Relaxed structures: CaCrF4

In CaCrF4, the spins of the Cr atoms were started parallel, alternating in sign from one plane of Cr to the next, or absent. Indices refer to the conventional cell of the ordered crystal (I4/mcm). The atoms, the lattice and the sizes of the moments relaxed in each state.

CaCrF4 (I4/mcm), spins ferromagnetic, relaxed in PBEsol (Quantum ESPRESSO):
{"group": "I4/mcm", "cell": {"a": 5.418, "c": 10.496}, "sites": [["Ca", "4a", 0, 0, 0.25], ["Cr", "4d", 0, 0.5, 0], ["F", "16l", 0.1819, 0.3181, 0.1305]]}

CaCrF4 (I4/mcm), spins alternating (101) planes, relaxed in PBEsol (Quantum ESPRESSO):
{"group": "I4/mcm", "cell": {"a": 5.422, "c": 10.479}, "sites": [["Ca", "4a", 0, 0, 0.25], ["Cr", "4d", 0, 0.5, 0], ["F", "16l", 0.1821, 0.3179, 0.3696]]}

CaCrF4 (I4/mcm), no spin, relaxed in PBEsol (Quantum ESPRESSO):
{"group": "I4/mcm", "cell": {"a": 5.431, "c": 10.154}, "sites": [["Ca", "4a", 0, 0, 0.25], ["Cr", "4d", 0, 0.5, 0], ["F", "16l", 0.1867, 0.3133, 0.1268]]}
